Relaxed structures: EuHgSnS4

One point defect at a time was put into EuHgSnS4: Eu vacancy; Sn-on-Hg antisite. The perfect cell has 28 atoms. Its lattice was held, and the atoms relaxed.

A neutral Eu vacancy in EuHgSnS4 (Ama2), 28-atom cell, spin-polarized, relaxed in PBEsol:
27
Lattice="0 0 -6.5618 0 -10.1393 0 -10.1693 0 0" pbc="T T T"
S -5.772 -7.403 -5.233
S -4.397 -2.736 -5.233
S -2.689 -9.566 -5.075
S -7.48 -0.573 -5.075
S -9.496 -7.316 -5.014
S -0.673 -2.823 -5.014
S -2.591 -5.87 -4.621
S -7.579 -4.269 -4.621
Hg -7.125 -8.442 -3.467
Hg -3.045 -1.697 -3.467
Sn -2.678 -7.969 -3.32
Eu 0 -5.07 -3.327
Sn -7.491 -2.171 -3.32
Eu -5.085 -5.07 -3.18
S -0.629 -7.741 -2.039
S -9.54 -2.398 -2.039
S -4.467 -7.663 -1.771
S -7.671 -5.609 -1.819
S -2.498 -4.53 -1.819
S -5.702 -2.476 -1.771
S -7.67 -9.387 -1.314
S -2.499 -0.752 -1.314
Sn -7.772 -7.262 -0.097
Sn -2.397 -2.878 -0.097
Eu -5.085 0 -0.087
Hg -1.781 -7.033 -0.046
Hg -8.388 -3.106 -0.046

A neutral Eu vacancy in EuHgSnS4 (Ama2), 28-atom cell, spin-polarized, relaxed in r2SCAN:
27
Lattice="0 0 -6.6401 0 -10.4378 0 -10.3494 0 0" pbc="T T T"
S -5.941 -7.609 -5.289
S -4.408 -2.829 -5.289
S -9.712 -7.442 -5.185
S -0.638 -2.995 -5.185
S -2.808 -9.88 -5.021
S -7.542 -0.558 -5.021
S -2.666 -6.101 -4.691
S -7.684 -4.337 -4.691
Hg -7.115 -8.705 -3.447
Sn -2.73 -8.19 -3.38
Eu 0 -5.219 -3.404
Sn -7.619 -2.248 -3.38
Hg -3.234 -1.733 -3.447
Eu -5.175 -5.219 -3.199
S -0.702 -7.926 -2.081
S -9.647 -2.512 -2.081
S -4.516 -7.894 -1.828
S -7.805 -5.809 -1.795
S -2.544 -4.629 -1.795
S -5.833 -2.543 -1.828
S -7.784 -9.603 -1.312
S -2.565 -0.835 -1.312
Sn -7.926 -7.481 -0.095
Hg -1.822 -7.122 -0.1
Hg -8.527 -3.316 -0.1
Sn -2.423 -2.957 -0.095
Eu -5.175 0 -0.06

A neutral Sn-on-Hg antisite in EuHgSnS4 (Ama2), 28-atom cell, spin-polarized, relaxed in PBEsol:
28
Lattice="0 0 -6.5618 0 -10.1393 0 -10.1693 0 0" pbc="T T T"
Eu -5.066 -0.029 -6.529
Eu -0.018 -0.029 -6.529
S -9.571 -7.365 -5.277
S -5.683 -7.365 -5.277
S -2.542 -9.603 -5.152
S -4.434 -2.654 -5.053
S -0.651 -2.654 -5.053
S -7.627 -0.433 -4.967
S -2.542 -5.84 -4.635
S -7.627 -4.201 -4.488
Sn -7.627 -8.197 -3.546
Hg -2.542 -1.776 -3.506
Sn -2.542 -7.985 -3.407
Eu -5.056 -5.035 -3.308
Eu -0.029 -5.035 -3.308
Sn -7.627 -2.066 -3.202
S -4.453 -7.786 -1.918
S -0.632 -7.786 -1.918
S -7.627 -5.654 -1.9
S -2.542 -4.556 -1.869
S -9.522 -2.453 -1.708
S -5.732 -2.453 -1.708
S -2.542 -0.816 -1.265
S -7.627 -9.541 -1.122
Hg -2.542 -6.863 -0.324
Sn -7.627 -7.292 -0.159
Hg -7.627 -3.367 -0.194
Sn -2.542 -2.976 -0.032

A neutral Sn-on-Hg antisite in EuHgSnS4 (Ama2), 28-atom cell, spin-polarized, relaxed in r2SCAN:
28
Lattice="0 0 -6.6401 0 -10.4378 0 -10.3494 0 0" pbc="T T T"
Eu -5.165 -0.019 -6.613
Eu -0.009 -0.019 -6.613
S -9.694 -7.578 -5.366
S -5.83 -7.578 -5.366
S -4.446 -2.766 -5.166
S -0.728 -2.766 -5.166
S -2.587 -9.885 -5.128
S -7.762 -0.441 -4.892
S -2.587 -6.104 -4.686
S -7.762 -4.262 -4.563
Sn -7.762 -8.447 -3.604
Hg -2.587 -1.807 -3.578
Sn -2.587 -8.223 -3.449
Eu -5.15 -5.197 -3.351
Eu -0.025 -5.197 -3.351
Sn -7.762 -2.166 -3.255
S -4.462 -8.016 -1.941
S -0.713 -8.016 -1.941
S -7.762 -5.823 -1.831
S -2.587 -4.663 -1.779
S -9.638 -2.504 -1.769
S -5.886 -2.504 -1.769
S -2.587 -0.895 -1.309
S -7.762 -9.747 -1.128
Hg -2.587 -7.04 -0.329
Sn -7.762 -7.521 -0.167
Hg -7.762 -3.494 -0.223
Sn -2.587 -3.013 -0.065
